Relaxed structures: Y5HfN6

Films of Y5HfN6 with (010) faces were cut to different thicknesses. Each has the bulk's composition, and bare surfaces. Indices refer to the conventional cell of the ordered crystal (C2/m). On the cubic axes of the simpler crystal in which Y and Hf aren't told apart, (010) is of the type {110}. The in-plane lattice was held at the bulk's, and all atoms relaxed.

Y5HfN6 (C2/m), relaxed in r2SCAN+D3(BJ)-ATM:
{"group": "C2/m", "cell": {"a": 5.893, "b": 10.201, "c": 5.888, "beta": 109.51}, "sites": [["Hf", "2d", 0, 0.5, 0.5], ["N", "4i", 0.2368, 0.5, 0.2595], ["N", "8j", 0.2386, 0.3416, 0.7401], ["Y", "2a", 0, 0, 0], ["Y", "4g", 0, 0.3339, 0], ["Y", "4h", 0, 0.1666, 0.5]]}

The (010) surface of Y5HfN6 (C2/m), 5.1 Å film, relaxed in r2SCAN:
12
Lattice="5.9013 -0.0002 0 -1.972 5.5675 0 0 0 16.3805" pbc="T T F"
Y 0 0 6.538
Y 1.965 2.784 6.538
N 3.877 1.313 6.688
N 0.052 4.254 6.688
Hf 2.951 0 8.19
N 1.034 1.355 8.19
Y -0.986 2.784 8.19
N 2.895 4.212 8.19
N 3.877 1.313 9.693
N 0.052 4.254 9.693
Y 0 0 9.843
Y 1.965 2.784 9.843

The (010) surface of Y5HfN6 (C2/m), 5.1 Å film, relaxed in PBEsol:
12
Lattice="5.8569 0.0003 0 -1.9566 5.5253 0 0 0 16.3805" pbc="T T F"
Y 0 0 6.551
Y 1.95 2.763 6.551
N 3.85 1.305 6.691
N 0.051 4.22 6.691
Hf 2.928 0 8.19
N 1.026 1.346 8.19
Y -0.978 2.763 8.19
N 2.875 4.18 8.19
N 3.85 1.305 9.69
N 0.051 4.22 9.69
Y 0 0 9.829
Y 1.95 2.763 9.829

The (010) surface of Y5HfN6 (C2/m), 5.1 Å film, relaxed in r2SCAN+D3(BJ)-ATM:
12
Lattice="5.8879 -0.0002 0 -1.9675 5.5548 0 0 0 16.3805" pbc="T T F"
Y 0 0 6.537
Y 1.96 2.777 6.537
N 3.869 1.31 6.687
N 0.052 4.244 6.687
Hf 2.944 0 8.19
N 1.032 1.352 8.19
Y -0.984 2.777 8.19
N 2.889 4.203 8.19
N 3.869 1.31 9.694
N 0.052 4.244 9.694
Y 0 0 9.843
Y 1.96 2.777 9.843

The (010) surface of Y5HfN6 (C2/m), 10.1 Å film, relaxed in r2SCAN:
24
Lattice="5.9013 -0.0002 0 -1.972 5.5675 0 0 0 21.4554" pbc="T T F"
Y 0 0 6.522
Y 1.965 2.784 6.527
N 3.88 1.319 6.758
N 0.049 4.249 6.758
Hf 2.951 0 8.046
N 1.049 1.34 8.014
N 2.88 4.227 8.014
Y -0.986 2.784 8.128
Y 0 0 9.915
N 3.92 1.364 9.912
Y 1.965 2.784 9.927
N 0.009 4.204 9.912
Y 2.951 0 11.528
N 0.995 1.42 11.544
Y -0.986 2.784 11.541
N 2.934 4.147 11.544
Y 0 0 13.327
N 3.866 1.444 13.442
Hf 1.965 2.784 13.409
N 0.063 4.124 13.442
N 1.035 1.465 14.697
N 2.894 4.102 14.697
Y 2.951 0 14.929
Y -0.986 2.784 14.933

The (010) surface of Y5HfN6 (C2/m), 10.1 Å film, relaxed in PBEsol:
24
Lattice="5.8569 0.0003 0 -1.9566 5.5253 0 0 0 21.4554" pbc="T T F"
Y 0 0 6.569
Y 1.95 2.763 6.572
N 3.852 1.311 6.772
N 0.048 4.215 6.772
N 1.039 1.332 8.046
N 2.861 4.194 8.046
Hf 2.928 0 8.089
Y -0.978 2.763 8.153
Y 0 0 9.924
N 3.887 1.35 9.906
Y 1.95 2.763 9.93
N 0.013 4.176 9.906
Y 2.928 0 11.525
N 0.992 1.413 11.55
Y -0.978 2.763 11.531
N 2.909 4.112 11.55
Y 0 0 13.302
N 3.84 1.431 13.41
Hf 1.95 2.763 13.366
N 0.061 4.094 13.41
N 1.026 1.452 14.684
N 2.874 4.073 14.684
Y 2.928 0 14.883
Y -0.978 2.763 14.887

The (010) surface of Y5HfN6 (C2/m), 10.1 Å film, relaxed in r2SCAN+D3(BJ)-ATM:
24
Lattice="5.8879 -0.0002 0 -1.9675 5.5548 0 0 0 21.4554" pbc="T T F"
Y 0 0 6.528
Y 1.96 2.777 6.532
N 3.871 1.316 6.762
N 0.049 4.239 6.762
N 1.046 1.337 8.021
N 2.874 4.217 8.021
Hf 2.944 0 8.055
Y -0.984 2.777 8.135
Y 0 0 9.916
N 3.91 1.359 9.911
Y 1.96 2.777 9.926
N 0.01 4.195 9.911
Y 2.944 0 11.529
N 0.994 1.418 11.545
Y -0.984 2.777 11.54
N 2.927 4.137 11.545
Y 0 0 13.32
N 3.858 1.44 13.434
Hf 1.96 2.777 13.4
N 0.063 4.115 13.434
N 1.033 1.461 14.693
N 2.888 4.093 14.693
Y 2.944 0 14.924
Y -0.984 2.777 14.928

The (010) surface of Y5HfN6 (C2/m), 15.2 Å film, relaxed in r2SCAN:
36
Lattice="5.9013 -0.0002 0 -1.972 5.5675 0 0 0 26.5302" pbc="T T F"
Y 0 0 6.513
Y 1.965 2.784 6.515
N 3.878 1.317 6.714
N 0.051 4.251 6.714
Hf 2.951 0 8.04
N 1.047 1.341 8.018
N 2.882 4.226 8.018
Y -0.986 2.784 8.112
N 3.916 1.35 9.838
N 0.013 4.217 9.838
Y 0 0 9.886
Y 1.965 2.784 9.888
Y 2.951 0 11.547
N 1.015 1.447 11.62
Y -0.986 2.784 11.558
N 2.914 4.12 11.62
Y 0 0 13.265
N 3.837 1.471 13.265
Hf 1.965 2.784 13.265
N 0.092 4.097 13.265
N 1.015 1.447 14.911
N 2.914 4.12 14.911
Y 2.951 0 14.983
Y -0.986 2.784 14.972
Y 0 0 16.645
Y 1.965 2.784 16.642
N 3.916 1.35 16.692
N 0.013 4.217 16.692
Y -0.986 2.784 18.418
Hf 2.951 0 18.491
N 1.047 1.341 18.513
N 2.882 4.226 18.513
N 3.878 1.317 19.816
N 0.051 4.251 19.816
Y 0 0 20.017
Y 1.965 2.784 20.015

The (010) surface of Y5HfN6 (C2/m), 15.2 Å film, relaxed in PBEsol:
36
Lattice="5.8569 0.0003 0 -1.9566 5.5253 0 0 0 26.5302" pbc="T T F"
Y 0 0 6.583
Y 1.95 2.763 6.584
N 3.851 1.308 6.746
N 0.049 4.217 6.746
Hf 2.928 0 8.103
N 1.038 1.333 8.069
N 2.863 4.192 8.069
Y -0.978 2.763 8.156
Y 0 0 9.92
N 3.882 1.338 9.857
Y 1.95 2.763 9.917
N 0.018 4.188 9.857
Y 2.928 0 11.565
N 1.007 1.435 11.631
Y -0.978 2.763 11.572
N 2.893 4.091 11.631
Y 0 0 13.265
N 3.815 1.456 13.265
Hf 1.95 2.763 13.265
N 0.085 4.07 13.265
N 1.007 1.435 14.9
N 2.893 4.091 14.9
Y 2.928 0 14.965
Y -0.978 2.763 14.958
Y 0 0 16.61
Y 1.95 2.763 16.613
N 3.882 1.338 16.673
N 0.018 4.188 16.673
Hf 2.928 0 18.427
Y -0.978 2.763 18.374
N 1.038 1.333 18.462
N 2.863 4.192 18.462
N 3.851 1.308 19.784
N 0.049 4.217 19.784
Y 0 0 19.947
Y 1.95 2.763 19.946

The (010) surface of Y5HfN6 (C2/m), 15.2 Å film, relaxed in r2SCAN+D3(BJ)-ATM:
36
Lattice="5.8879 -0.0002 0 -1.9675 5.5548 0 0 0 26.5302" pbc="T T F"
Y 0 0 6.524
Y 1.96 2.777 6.526
N 3.869 1.314 6.724
N 0.051 4.241 6.724
N 1.045 1.339 8.031
N 2.876 4.216 8.031
Hf 2.944 0 8.054
Y -0.984 2.777 8.124
N 3.907 1.346 9.844
N 0.014 4.208 9.844
Y 0 0 9.893
Y 1.96 2.777 9.894
Y 2.944 0 11.552
N 1.013 1.444 11.623
Y -0.984 2.777 11.562
N 2.908 4.111 11.623
Y 0 0 13.265
N 3.83 1.467 13.265
Hf 1.96 2.777 13.265
N 0.091 4.088 13.265
N 1.013 1.444 14.907
N 2.908 4.111 14.907
Y 2.944 0 14.978
Y -0.984 2.777 14.969
Y 0 0 16.637
Y 1.96 2.777 16.636
N 3.907 1.346 16.686
N 0.014 4.208 16.686
Y -0.984 2.777 18.406
Hf 2.944 0 18.476
N 1.045 1.339 18.5
N 2.876 4.216 18.5
N 3.869 1.314 19.806
N 0.051 4.241 19.806
Y 0 0 20.006
Y 1.96 2.777 20.005
